Relaxed structures: Ga5AlN5P

Biaxial strain was applied to Ga5AlN5P in the (0001) plane. Positive strain is tensile. Indices refer to the conventional cell of the ordered crystal (P3m1). The atoms and the rest of the lattice relaxed, so that the only stress is the imposed one.

Ga5AlN5P (P3m1), relaxed in PBE+D3 (CP2K):
{"group": "P3m1", "cell": {"a": 3.29, "c": 16.406}, "sites": [["Al", "1b", "1/3", "2/3", 0.6407], ["Ga", "1b", "1/3", "2/3", 0.0139], ["Ga", "1b", "1/3", "2/3", 0.3298], ["Ga", "1c", "2/3", "1/3", 0.1722], ["Ga", "1c", "2/3", "1/3", 0.4871], ["Ga", "1c", "2/3", "1/3", 0.8568], ["N", "1b", "1/3", "2/3", 0.1344], ["N", "1b", "1/3", "2/3", 0.4509], ["N", "1c", "2/3", "1/3", 0.293], ["N", "1c", "2/3", "1/3", 0.6094], ["N", "1c", "2/3", "1/3", 0.9762], ["P", "1b", "1/3", "2/3", 0.7857]]}

Ga5AlN5P (P3m1), +1.5% biaxial strain in the (0001) plane, relaxed in PBE (VASP):
{"group": "P3m1", "cell": {"a": 3.348, "c": 16.309}, "sites": [["Al", "1b", "1/3", "2/3", 0.64], ["Ga", "1b", "1/3", "2/3", 0.0133], ["Ga", "1b", "1/3", "2/3", 0.3293], ["Ga", "1c", "2/3", "1/3", 0.1715], ["Ga", "1c", "2/3", "1/3", 0.4872], ["Ga", "1c", "2/3", "1/3", 0.8557], ["N", "1b", "1/3", "2/3", 0.1348], ["N", "1b", "1/3", "2/3", 0.4517], ["N", "1c", "2/3", "1/3", 0.2934], ["N", "1c", "2/3", "1/3", 0.6098], ["N", "1c", "2/3", "1/3", 0.9765], ["P", "1b", "1/3", "2/3", 0.7866]]}

Ga5AlN5P (P3m1), +1.5% biaxial strain in the (0001) plane, relaxed in PBE+D3 (CP2K):
{"group": "P3m1", "cell": {"a": 3.339, "c": 16.285}, "sites": [["Al", "1b", "1/3", "2/3", 0.6403], ["Ga", "1b", "1/3", "2/3", 0.0135], ["Ga", "1b", "1/3", "2/3", 0.3294], ["Ga", "1c", "2/3", "1/3", 0.171], ["Ga", "1c", "2/3", "1/3", 0.4869], ["Ga", "1c", "2/3", "1/3", 0.8562], ["N", "1b", "1/3", "2/3", 0.1347], ["N", "1b", "1/3", "2/3", 0.4516], ["N", "1c", "2/3", "1/3", 0.2932], ["N", "1c", "2/3", "1/3", 0.6099], ["N", "1c", "2/3", "1/3", 0.9768], ["P", "1b", "1/3", "2/3", 0.7865]]}

Ga5AlN5P (P3m1), +3% biaxial strain in the (0001) plane, relaxed in PBE (VASP):
{"group": "P3m1", "cell": {"a": 3.398, "c": 16.191}, "sites": [["Al", "1b", "1/3", "2/3", 0.6395], ["Ga", "1b", "1/3", "2/3", 0.0129], ["Ga", "1b", "1/3", "2/3", 0.329], ["Ga", "1c", "2/3", "1/3", 0.1712], ["Ga", "1c", "2/3", "1/3", 0.4868], ["Ga", "1c", "2/3", "1/3", 0.855], ["N", "1b", "1/3", "2/3", 0.1353], ["N", "1b", "1/3", "2/3", 0.4522], ["N", "1c", "2/3", "1/3", 0.2939], ["N", "1c", "2/3", "1/3", 0.61], ["N", "1c", "2/3", "1/3", 0.9768], ["P", "1b", "1/3", "2/3", 0.7872]]}

Ga5AlN5P (P3m1), +3% biaxial strain in the (0001) plane, relaxed in PBE+D3 (CP2K):
{"group": "P3m1", "cell": {"a": 3.388, "c": 16.159}, "sites": [["Al", "1b", "1/3", "2/3", 0.6396], ["Ga", "1b", "1/3", "2/3", 0.013], ["Ga", "1b", "1/3", "2/3", 0.3296], ["Ga", "1c", "2/3", "1/3", 0.1709], ["Ga", "1c", "2/3", "1/3", 0.4869], ["Ga", "1c", "2/3", "1/3", 0.8542], ["N", "1b", "1/3", "2/3", 0.1354], ["N", "1b", "1/3", "2/3", 0.4527], ["N", "1c", "2/3", "1/3", 0.2941], ["N", "1c", "2/3", "1/3", 0.6102], ["N", "1c", "2/3", "1/3", 0.9767], ["P", "1b", "1/3", "2/3", 0.7865]]}

Ga5AlN5P (P3m1), +4.5% biaxial strain in the (0001) plane, relaxed in PBE (VASP):
{"group": "P3m1", "cell": {"a": 3.447, "c": 16.071}, "sites": [["Al", "1b", "1/3", "2/3", 0.639], ["Ga", "1b", "1/3", "2/3", 0.0125], ["Ga", "1b", "1/3", "2/3", 0.3288], ["Ga", "1c", "2/3", "1/3", 0.1708], ["Ga", "1c", "2/3", "1/3", 0.4865], ["Ga", "1c", "2/3", "1/3", 0.8541], ["N", "1b", "1/3", "2/3", 0.1358], ["N", "1b", "1/3", "2/3", 0.4527], ["N", "1c", "2/3", "1/3", 0.2944], ["N", "1c", "2/3", "1/3", 0.6102], ["N", "1c", "2/3", "1/3", 0.9772], ["P", "1b", "1/3", "2/3", 0.7879]]}

Ga5AlN5P (P3m1), +4.5% biaxial strain in the (0001) plane, relaxed in PBE+D3 (CP2K):
{"group": "P3m1", "cell": {"a": 3.437, "c": 16.043}, "sites": [["Al", "1b", "1/3", "2/3", 0.639], ["Ga", "1b", "1/3", "2/3", 0.0127], ["Ga", "1b", "1/3", "2/3", 0.3292], ["Ga", "1c", "2/3", "1/3", 0.1705], ["Ga", "1c", "2/3", "1/3", 0.4865], ["Ga", "1c", "2/3", "1/3", 0.8538], ["N", "1b", "1/3", "2/3", 0.1359], ["N", "1b", "1/3", "2/3", 0.453], ["N", "1c", "2/3", "1/3", 0.2945], ["N", "1c", "2/3", "1/3", 0.6103], ["N", "1c", "2/3", "1/3", 0.9772], ["P", "1b", "1/3", "2/3", 0.7873]]}

Ga5AlN5P (P3m1), +4.5% biaxial strain in the (0001) plane, other dimensions held, relaxed in PBE (VASP):
{"group": "P3m1", "cell": {"a": 3.447, "c": 16.423}, "sites": [["Al", "1b", "1/3", "2/3", 0.6399], ["Ga", "1b", "1/3", "2/3", 0.0131], ["Ga", "1b", "1/3", "2/3", 0.3292], ["Ga", "1c", "2/3", "1/3", 0.1713], ["Ga", "1c", "2/3", "1/3", 0.487], ["Ga", "1c", "2/3", "1/3", 0.855], ["N", "1b", "1/3", "2/3", 0.1349], ["N", "1b", "1/3", "2/3", 0.4519], ["N", "1c", "2/3", "1/3", 0.2935], ["N", "1c", "2/3", "1/3", 0.6097], ["N", "1c", "2/3", "1/3", 0.9764], ["P", "1b", "1/3", "2/3", 0.7881]]}

Ga5AlN5P (P3m1), +4.5% biaxial strain in the (0001) plane, other dimensions held, relaxed in PBE+D3 (CP2K):
{"group": "P3m1", "cell": {"a": 3.437, "c": 16.407}, "sites": [["Al", "1b", "1/3", "2/3", 0.6401], ["Ga", "1b", "1/3", "2/3", 0.0133], ["Ga", "1b", "1/3", "2/3", 0.3296], ["Ga", "1c", "2/3", "1/3", 0.1711], ["Ga", "1c", "2/3", "1/3", 0.4869], ["Ga", "1c", "2/3", "1/3", 0.8544], ["N", "1b", "1/3", "2/3", 0.1351], ["N", "1b", "1/3", "2/3", 0.4522], ["N", "1c", "2/3", "1/3", 0.2937], ["N", "1c", "2/3", "1/3", 0.6099], ["N", "1c", "2/3", "1/3", 0.9764], ["P", "1b", "1/3", "2/3", 0.7876]]}
